Relaxed structures: Sr5Ca

Films of Sr5Ca with (010) faces were cut to different thicknesses. Each has the bulk's composition, and bare surfaces. Indices refer to the conventional cell of the ordered crystal (Pmmn). On the cubic axes of the simpler crystal in which Ca and Sr aren't told apart, (010) is of the type {110}. The in-plane lattice was held at the bulk's, and all atoms relaxed.

Sr5Ca (Pmmn), relaxed in r2SCAN:
{"group": "Pmmn", "origin": 2, "cell": {"a": 6.216, "b": 12.569, "c": 8.333}, "sites": [["Ca", "2a", 0.25, 0.25, 0.6201], ["Sr", "2a", 0.25, 0.25, 0.1236], ["Sr", "4e", 0.25, 0.5836, 0.6234], ["Sr", "4e", 0.25, 0.5863, 0.1297]]}

Sr5Ca (Pmmn), relaxed in PBEsol:
{"group": "Pmmn", "origin": 2, "cell": {"a": 5.951, "b": 12.286, "c": 8.176}, "sites": [["Ca", "2a", 0.25, 0.25, 0.6213], ["Sr", "2a", 0.25, 0.25, 0.1245], ["Sr", "4e", 0.25, 0.5828, 0.6229], ["Sr", "4e", 0.25, 0.5853, 0.1295]]}

Sr5Ca (Pmmn), relaxed in r2SCAN+rVV10:
{"group": "Pmmn", "origin": 2, "cell": {"a": 6.147, "b": 12.507, "c": 8.321}, "sites": [["Ca", "2a", 0.25, 0.25, 0.6204], ["Sr", "2a", 0.25, 0.25, 0.1237], ["Sr", "4e", 0.25, 0.5835, 0.6233], ["Sr", "4e", 0.25, 0.5861, 0.1298]]}

The (010) surface of Sr5Ca (Pmmn), 6.2 Å film, relaxed in r2SCAN:
6
Lattice="8.3374 0 0 0 6.206 0 0 0 17.1486" pbc="T T F"
Sr 3.129 0 6.548
Sr 7.265 0 6.548
Sr 1.028 3.103 8.574
Ca 5.197 3.103 8.574
Sr 3.129 0 10.6
Sr 7.265 0 10.6

The (010) surface of Sr5Ca (Pmmn), 6.2 Å film, relaxed in PBEsol:
6
Lattice="8.1789 0 0 0 5.9501 0 0 0 17.1486" pbc="T T F"
Sr 3.076 0 6.587
Sr 7.12 0 6.587
Sr 1.008 2.975 8.574
Ca 5.098 2.975 8.574
Sr 3.076 0 10.562
Sr 7.12 0 10.562

The (010) surface of Sr5Ca (Pmmn), 6.2 Å film, relaxed in r2SCAN+rVV10:
6
Lattice="8.3134 0 0 0 6.1586 0 0 0 17.1486" pbc="T T F"
Sr 3.122 0 6.55
Sr 7.241 0 6.55
Sr 1.025 3.079 8.574
Ca 5.182 3.079 8.574
Sr 3.122 0 10.599
Sr 7.241 0 10.599

The (010) surface of Sr5Ca (Pmmn), 12.5 Å film, relaxed in r2SCAN:
12
Lattice="8.3374 0 0 0 6.206 0 0 0 23.3758" pbc="T T F"
Sr 7.267 0 6.528
Sr 3.145 0 6.612
Sr 1.033 3.103 8.607
Ca 5.197 3.103 8.584
Sr 7.267 0 10.578
Sr 3.134 0 10.674
Sr 5.203 3.103 12.701
Sr 1.07 3.103 12.798
Ca 3.141 0 14.792
Sr 7.305 0 14.769
Sr 1.071 3.103 16.848
Sr 5.193 3.103 16.764

The (010) surface of Sr5Ca (Pmmn), 12.5 Å film, relaxed in PBEsol:
12
Lattice="8.1789 0 0 0 5.9501 0 0 0 23.3758" pbc="T T F"
Sr 3.085 0 6.645
Sr 7.128 0 6.598
Ca 5.099 2.975 8.64
Sr 1.016 2.975 8.654
Sr 7.128 0 10.594
Sr 3.078 0 10.663
Sr 5.101 2.975 12.713
Sr 1.051 2.975 12.782
Ca 3.08 0 14.736
Sr 7.163 0 14.721
Sr 5.094 2.975 16.731
Sr 1.051 2.975 16.778

The (010) surface of Sr5Ca (Pmmn), 12.5 Å film, relaxed in r2SCAN+rVV10:
12
Lattice="8.3134 0 0 0 6.1586 0 0 0 23.3758" pbc="T T F"
Sr 7.243 0 6.529
Sr 3.134 0 6.605
Sr 1.031 3.079 8.617
Ca 5.181 3.079 8.592
Sr 7.246 0 10.579
Sr 3.127 0 10.673
Sr 5.186 3.079 12.703
Sr 1.067 3.079 12.797
Ca 3.132 0 14.784
Sr 7.283 0 14.759
Sr 1.07 3.079 16.847
Sr 5.179 3.079 16.771

The (010) surface of Sr5Ca (Pmmn), 18.7 Å film, relaxed in r2SCAN:
18
Lattice="8.3374 0 0 0 6.206 0 0 0 29.6031" pbc="T T F"
Sr 3.142 0 6.528
Sr 7.25 0 6.494
Ca 5.188 3.103 8.527
Sr 1.034 3.103 8.552
Sr 3.146 0 10.622
Sr 7.26 0 10.558
Sr 5.198 3.103 12.705
Sr 1.073 3.103 12.752
Ca 3.161 0 14.802
Sr 7.294 0 14.802
Sr 1.073 3.103 16.851
Sr 5.198 3.103 16.898
Sr 3.146 0 18.982
Sr 7.26 0 19.045
Sr 1.034 3.103 21.051
Ca 5.188 3.103 21.076
Sr 3.142 0 23.075
Sr 7.25 0 23.109

The (010) surface of Sr5Ca (Pmmn), 18.7 Å film, relaxed in PBEsol:
18
Lattice="8.1789 0 0 0 5.9501 0 0 0 29.6031" pbc="T T F"
Sr 7.118 0 6.642
Sr 3.086 0 6.662
Sr 1.016 2.975 8.687
Ca 5.096 2.975 8.671
Sr 7.124 0 10.643
Sr 3.084 0 10.692
Sr 5.095 2.975 12.747
Sr 1.048 2.975 12.789
Ca 3.089 0 14.802
Sr 7.149 0 14.802
Sr 1.048 2.975 16.814
Sr 5.095 2.975 16.856
Sr 3.084 0 18.911
Sr 7.124 0 18.96
Sr 1.016 2.975 20.917
Ca 5.096 2.975 20.933
Sr 3.086 0 22.941
Sr 7.118 0 22.962

The (010) surface of Sr5Ca (Pmmn), 18.7 Å film, relaxed in r2SCAN+rVV10:
18
Lattice="8.3134 0 0 0 6.1586 0 0 0 29.6031" pbc="T T F"
Sr 7.226 0 6.514
Sr 3.127 0 6.551
Sr 1.027 3.079 8.58
Ca 5.172 3.079 8.559
Sr 3.137 0 10.637
Sr 7.242 0 10.574
Sr 5.187 3.079 12.717
Sr 1.074 3.079 12.762
Ca 3.153 0 14.802
Sr 7.28 0 14.802
Sr 1.074 3.079 16.841
Sr 5.187 3.079 16.886
Sr 3.137 0 18.966
Sr 7.242 0 19.029
Sr 1.027 3.079 21.023
Ca 5.172 3.079 21.044
Sr 3.127 0 23.052
Sr 7.226 0 23.089
